Relaxed structures: In4AlGaP4As2

One point defect at a time was put into In4AlGaP4As2: As-on-P antisite; Ga-on-In antisite (site 1 of 2). The perfect cell has 24 atoms. Its lattice was held, and the atoms relaxed.

In4AlGaP4As2 (P2), relaxed in PBEsol (VASP):
{"group": "P2", "cell": {"a": 5.794, "b": 5.794, "c": 9.197, "beta": 108.36}, "sites": [["Al", "1c", 0.5, 0.0001, 0], ["As", "1b", 0, 0.2494, 0.5], ["As", "1d", 0.5, 0.7502, 0.5], ["Ga", "1a", 0, 0.5001, 0], ["In", "2e", 0.1587, 0, 0.3171], ["In", "2e", 0.3412, 0.5, 0.6826], ["P", "2e", 0.1775, 0.7498, 0.8554], ["P", "2e", 0.3221, 0.2504, 0.1446]]}

A neutral As-on-P antisite in In4AlGaP4As2 (P2), 24-atom cell, relaxed in PBEsol (VASP):
24
Lattice="0.0001 -8.1935 0 -8.1935 0.0001 0 2.0484 2.0484 -8.7291" pbc="T T T"
Ga -0.002 -4.1 -8.726
P -6.147 -4.095 -7.472
P -2.046 -4.097 -7.468
As -6.146 -0.001 -7.464
P -2.05 0 -7.462
In -2.041 -6.142 -5.966
In -2.049 -2.053 -5.962
In -6.153 -6.1 -5.927
In -6.144 -2.094 -5.919
As -4.087 -6.135 -4.376
As -4.083 -2.058 -4.351
As -0.013 -2.055 -4.351
As -0.011 -6.138 -4.348
In -4.086 -4.111 -2.77
In -0.01 -4.094 -2.751
In -4.098 0.014 -2.789
In 0.002 -0.001 -2.766
P -6.136 -4.102 -1.274
P -2.057 -4.108 -1.257
P -6.135 0.005 -1.276
P -2.058 0.011 -1.277
Al -6.142 -6.145 -0.002
Ga -6.098 -2.048 -0.033
Al -2.098 -2.045 -0.035

A neutral Ga-on-In antisite (site 1 of 2) in In4AlGaP4As2 (P2), 24-atom cell, relaxed in PBEsol (VASP):
24
Lattice="0.0001 -8.1935 0 -8.1935 0.0001 0 2.0484 2.0484 -8.7291" pbc="T T T"
Ga -0.023 -4.116 -8.725
P -6.129 -4.12 -7.47
P -6.136 0.025 -7.504
P -2.054 0.002 -7.462
P -2.068 -4.099 -7.428
In -6.117 -2.031 -5.977
In -6.118 -6.162 -5.934
In -2.077 -6.163 -5.925
In -2.074 -2.031 -5.927
As 0.002 -6.141 -4.368
As 0.013 -2.052 -4.381
As -4.101 -6.244 -4.267
As -4.107 -1.949 -4.28
In -4.096 -4.095 -2.777
In 0 -4.095 -2.766
Ga -4.098 0 -2.756
In 0 -0.001 -2.779
P -6.054 0.001 -1.353
P -6.141 -4.096 -1.264
P -2.052 -4.105 -1.254
P -2.14 0.004 -1.344
Al -6.126 -6.161 -0.023
Ga -6.123 -2.03 -0.034
Al -2.067 -2.033 -0.023
